ZrTi4Ir (C2/m)

The starting structure is a calculated one from the Alexandria database (agm005773555).

Method
We optimised the atoms and lattice with plane-wave r2SCAN in VASP, keeping the symmetry. For comparison we relaxed it with PBEsol (VASP) and the machine-learned potential PET-OMAD-S.

Computing times, on virtual CPUs of a shared AMD EPYC server
Method | k-points | One run
r2SCAN (VASP) | 10×10×8 | not given
r2SCAN (GPAW) | 10×10×8 | 12 min on 8 CPUs
PBEsol (VASP) | 10×10×8 | not given
PET-OMAD-S | n/a | under 1 s on 1 CPU
One run is the wall time to compute the 6-atom cell from scratch, at fixed geometry with those k-points, plus any analysis of its bands, orbitals and charges, which differs between methods.

The density of states is a broadened average over interpolated bands, and can be 20% or more from the value at the Fermi level itself.

Structure
The crystal is monoclinic (C2/m). Its primitive cell in POSCAR format:
ZrTi4Ir
1.0
4.9065 -2.2636 0.018
4.9065 2.2636 0.018
-3.076 0 4.6587
Ti Zr Ir
4 1 1
Direct
0.3001 0.3001 0.6585
0.6999 0.6999 0.3415
0.3431 0.3431 0.1858
0.6569 0.6569 0.8142
0 0 0
0 0 0.5

Stability
At 0 K, PET-OMAD-S finds no imaginary vibration in a supercell of 48 atoms.

Properties
Formation energy (eV/atom): r2SCAN gives −0.403, PBEsol gives −0.366, PET-OMAD-S gives −0.380
Volume per atom (Å³): r2SCAN gives 17.29, PBEsol gives 16.64, PET-OMAD-S gives 16.62
Bulk modulus (GPa): PET-OMAD-S gives 123
Density of states at E_F (states/eV per atom): r2SCAN gives 0.98, PBEsol gives 1.23

It has no band gap in r2SCAN, and the states at the Fermi level are mainly Ti d.